Relaxed structures: BaAg2SiSe4

In BaAg2SiSe4, every Ba atom was replaced by Mg, Ca or Sr. Each began in the structure of BaAg2SiSe4, and the atoms and the lattice relaxed within its symmetry.

BaAg2SiSe4 (I-42m), relaxed in PBEsol:
{"group": "I-42m", "cell": {"a": 7.0, "c": 8.237}, "sites": [["Ag", "4d", 0, 0.5, 0.25], ["Ba", "2a", 0, 0, 0], ["Se", "8i", 0.1903, 0.1903, 0.344], ["Si", "2b", 0, 0, 0.5]]}

BaAg2SiSe4 (I-42m), relaxed in r2SCAN+rVV10:
{"group": "I-42m", "cell": {"a": 7.073, "c": 8.218}, "sites": [["Ag", "4d", 0, 0.5, 0.25], ["Ba", "2a", 0, 0, 0], ["Se", "8i", 0.1887, 0.1887, 0.3458], ["Si", "2b", 0, 0, 0.5]]}

MgAg2SiSe4 (I-42m), unstable to distortion according to a learned potential, relaxed in r2SCAN:
{"group": "I-42m", "cell": {"a": 7.516, "c": 6.521}, "sites": [["Ag", "4d", 0, 0.5, 0.25], ["Mg", "2a", 0, 0, 0], ["Se", "8i", 0.1713, 0.1713, 0.2873], ["Si", "2b", 0, 0, 0.5]]}

MgAg2SiSe4 (I-42m), unstable to distortion according to a learned potential, relaxed in PBEsol:
{"group": "I-42m", "cell": {"a": 7.374, "c": 6.48}, "sites": [["Ag", "4d", 0, 0.5, 0.25], ["Mg", "2a", 0, 0, 0], ["Se", "8i", 0.1763, 0.1763, 0.2882], ["Si", "2b", 0, 0, 0.5]]}

MgAg2SiSe4 (I-42m), unstable to distortion according to a learned potential, relaxed in HSE06:
{"group": "I-42m", "cell": {"a": 7.522, "c": 6.577}, "sites": [["Ag", "4d", 0, 0.5, 0.25], ["Mg", "2a", 0, 0, 0], ["Se", "8i", 0.1703, 0.1703, 0.2882], ["Si", "2b", 0, 0, 0.5]]}

CaAg2SiSe4 (I-42m), unstable to distortion according to a learned potential, relaxed in PBEsol:
{"group": "I-42m", "cell": {"a": 7.138, "c": 7.285}, "sites": [["Ag", "4d", 0, 0.5, 0.25], ["Ca", "2a", 0, 0, 0], ["Se", "8i", 0.1863, 0.1863, 0.3222], ["Si", "2b", 0, 0, 0.5]]}

CaAg2SiSe4 (I-42m), unstable to distortion according to a learned potential, relaxed in HSE06:
{"group": "I-42m", "cell": {"a": 7.274, "c": 7.396}, "sites": [["Ag", "4d", 0, 0.5, 0.25], ["Ca", "2a", 0, 0, 0], ["Se", "8i", 0.1808, 0.1808, 0.3227], ["Si", "2b", 0, 0, 0.5]]}

SrAg2SiSe4 (I-42m), unstable to distortion according to a learned potential, relaxed in PBEsol:
{"group": "I-42m", "cell": {"a": 7.027, "c": 7.828}, "sites": [["Ag", "4d", 0, 0.5, 0.25], ["Se", "8i", 0.1905, 0.1905, 0.3372], ["Si", "2b", 0, 0, 0.5], ["Sr", "2a", 0, 0, 0]]}

SrAg2SiSe4 (I-42m), unstable to distortion according to a learned potential, relaxed in r2SCAN+rVV10:
{"group": "I-42m", "cell": {"a": 7.095, "c": 7.812}, "sites": [["Ag", "4d", 0, 0.5, 0.25], ["Se", "8i", 0.1887, 0.1887, 0.3386], ["Si", "2b", 0, 0, 0.5], ["Sr", "2a", 0, 0, 0]]}

SrAg2SiSe4 (I-42m), unstable to distortion according to a learned potential, relaxed in HSE06:
{"group": "I-42m", "cell": {"a": 7.132, "c": 7.973}, "sites": [["Ag", "4d", 0, 0.5, 0.25], ["Se", "8i", 0.1863, 0.1863, 0.3392], ["Si", "2b", 0, 0, 0.5], ["Sr", "2a", 0, 0, 0]]}

SrAg2SiSe4 (I-42m), held on the lattice of BaAg2SiSe4, relaxed in r2SCAN:
{"group": "I-42m", "cell": {"a": 7.095, "c": 8.357}, "sites": [["Ag", "4d", 0, 0.5, 0.25], ["Se", "8i", 0.1876, 0.1876, 0.3444], ["Si", "2b", 0, 0, 0.5], ["Sr", "2a", 0, 0, 0]]}

SrAg2SiSe4 (I-42m), held on the lattice of BaAg2SiSe4, relaxed in PBEsol:
{"group": "I-42m", "cell": {"a": 7.0, "c": 8.238}, "sites": [["Ag", "4d", 0, 0.5, 0.25], ["Se", "8i", 0.1904, 0.1904, 0.342], ["Si", "2b", 0, 0, 0.5], ["Sr", "2a", 0, 0, 0]]}

SrAg2SiSe4 (I-42m), held on the lattice of BaAg2SiSe4, relaxed in HSE06:
{"group": "I-42m", "cell": {"a": 7.098, "c": 8.419}, "sites": [["Ag", "4d", 0, 0.5, 0.25], ["Se", "8i", 0.1868, 0.1868, 0.3452], ["Si", "2b", 0, 0, 0.5], ["Sr", "2a", 0, 0, 0]]}
